Crystal record: LiBGeS4 (C2)

LiBGeS4 was built from AgBGeO4 (I-4) by replacing O by S, then replacing Ag by Li, then rearranging the Ge and Li atoms into a pattern of space group C2.

r2SCAN: meta-GGA DFT (VASP), gave the structure
evGW0@r2SCAN: many-body GW (VASP), at the r2SCAN geometry

Computing times, on virtual CPUs of a shared Intel Xeon server
Method | k-points | One run
r2SCAN (VASP) | 4×4×4 | not given
r2SCAN (GPAW) | 4×4×4 | 22 min on 8 CPUs
SCAN (VASP) | 4×4×4 | not given
MS1 (VASP) | 4×4×4 | not given
r2SCANh (VASP) | 2×2×2 | not given
HSE06 (VASP) | 2×2×2 | not given
evGW0@r2SCAN (VASP) | 2×2×2 | not given
One run is the wall time to compute the 21-atom cell from scratch, at fixed geometry with those k-points, plus any analysis of its bands, orbitals and charges, which differs between methods.

An atom moved by 1.2 Å as the cell relaxed, so its bonds may not be those that it was built with. A machine-learned potential finds that this structure, once disturbed, distorts and gains at least 6 meV per atom. The evGW0@r2SCAN gap is rough, as its basis and k-mesh aren't fully converged. The formation energy's elemental references include the S8 molecule.

data_LiBGeS4
_symmetry_space_group_name_H-M 'C2'
_symmetry_Int_Tables_number 5
_cell_length_a 7.824
_cell_length_b 26.376
_cell_length_c 5.764
_cell_angle_alpha 90
_cell_angle_beta 131.6
_cell_angle_gamma 90
loop_
_atom_site_label
_atom_site_fract_x
_atom_site_fract_y
_atom_site_fract_z
B1 0 0.9111 0.5
B2 0 0.2487 0.5
B3 0 0.5985 0.5
S1 0.3309 0.3744 0.5898
S2 0.1877 0.2128 0.451
S3 0.3664 0.038 0.499
S4 0.2685 0.4485 0.1389
S5 0.2901 0.7822 0.0983
S6 0.2982 0.1297 0.0987
Ge1 0 0.8227 0
Ge2 0 0.1708 0
Li1 0 0.5135 0
Li2 0 0.9462 0
Ge3 0 0.3812 0
Li3 0 0.6859 0

Band gap (eV): r2SCAN gives 1.67, evGW0@r2SCAN gives 2.81
Formation energy (eV/atom): r2SCAN gives −0.577
Volume per atom (Å³): r2SCAN gives 21.18

In r2SCAN the valence edge is mainly S p and Ge s.

At 0 K, the machine-learned potential PET-OMat-S+D3(BJ) finds it unstable, with imaginary vibration at the zone centre (down to 52i cm⁻¹). In r2SCAN another ordering, of space group I-4, lies 147 meV/atom lower.